Relaxed structures: Si

In pure Si, a fraction x of the Si atoms was replaced by Ge. Every composition used one cell of 8 atoms, and the atoms and the lattice relaxed.

Si3Ge5 (P-43m), relaxed in LDA (CP2K):
{"group": "P-43m", "cell": {"a": 5.508}, "sites": [["Ge", "1b", 0.5, 0.5, 0.5], ["Ge", "4e", 0.2475, 0.2475, 0.2475], ["Si", "3d", 0, 0, 0.5]]}

SiGe3 (P-4m2), relaxed in r2SCAN (VASP):
{"group": "P-4m2", "cell": {"a": 3.964, "c": 5.608}, "sites": [["Ge", "1d", 0, 0, 0.5], ["Ge", "2g", 0, 0.5, 0.2442], ["Si", "1b", 0.5, 0.5, 0]]}
